Relaxed structures: Na2HgS2

In Na2HgS2, every Na atom was replaced by Li or Cs. Each began in the structure of Na2HgS2, and the atoms and the lattice relaxed within its symmetry.

Na2HgS2 (I4/mmm), relaxed in HSE06 (VASP):
{"group": "I4/mmm", "cell": {"a": 4.086, "c": 15.803}, "sites": [["Hg", "2a", 0, 0, 0], ["Na", "4e", 0, 0, 0.3304], ["S", "4e", 0, 0, 0.1463]]}

Na2HgS2 (I4/mmm), relaxed in PBEsol (GPAW):
{"group": "I4/mmm", "cell": {"a": 4.045, "c": 15.633}, "sites": [["Hg", "2a", 0, 0, 0], ["Na", "4e", 0, 0, 0.3323], ["S", "4e", 0, 0, 0.1477]]}

Na2HgS2 (I4/mmm), relaxed in BEEF-vdW (VASP):
{"group": "I4/mmm", "cell": {"a": 4.104, "c": 15.945}, "sites": [["Hg", "2a", 0, 0, 0], ["Na", "4e", 0, 0, 0.3306], ["S", "4e", 0, 0, 0.1477]]}

Li2HgS2 (I4/mmm), unstable to distortion according to a learned potential, relaxed in PBEsol (GPAW):
{"group": "I4/mmm", "cell": {"a": 3.674, "c": 15.024}, "sites": [["Hg", "2a", 0, 0, 0], ["Li", "4e", 0, 0, 0.3249], ["S", "4e", 0, 0, 0.154]]}

Li2HgS2 (I4/mmm), unstable to distortion according to a learned potential, relaxed in r2SCAN (VASP):
{"group": "I4/mmm", "cell": {"a": 3.689, "c": 15.11}, "sites": [["Hg", "2a", 0, 0, 0], ["Li", "4e", 0, 0, 0.3234], ["S", "4e", 0, 0, 0.1536]]}

Li2HgS2 (I4/mmm), unstable to distortion according to a learned potential, relaxed in BEEF-vdW (VASP):
{"group": "I4/mmm", "cell": {"a": 3.706, "c": 15.301}, "sites": [["Hg", "2a", 0, 0, 0], ["Li", "4e", 0, 0, 0.3232], ["S", "4e", 0, 0, 0.1541]]}

Cs2HgS2 (I4/mmm), relaxed in PBEsol (GPAW):
{"group": "I4/mmm", "cell": {"a": 5.0, "c": 16.68}, "sites": [["Cs", "4e", 0, 0, 0.3417], ["Hg", "2a", 0, 0, 0], ["S", "4e", 0, 0, 0.1382]]}

Cs2HgS2 (I4/mmm), relaxed in r2SCAN (VASP):
{"group": "I4/mmm", "cell": {"a": 5.087, "c": 16.821}, "sites": [["Cs", "4e", 0, 0, 0.3436], ["Hg", "2a", 0, 0, 0], ["S", "4e", 0, 0, 0.1375]]}

Cs2HgS2 (I4/mmm), relaxed in BEEF-vdW (VASP):
{"group": "I4/mmm", "cell": {"a": 5.164, "c": 17.088}, "sites": [["Cs", "4e", 0, 0, 0.3448], ["Hg", "2a", 0, 0, 0], ["S", "4e", 0, 0, 0.1376]]}
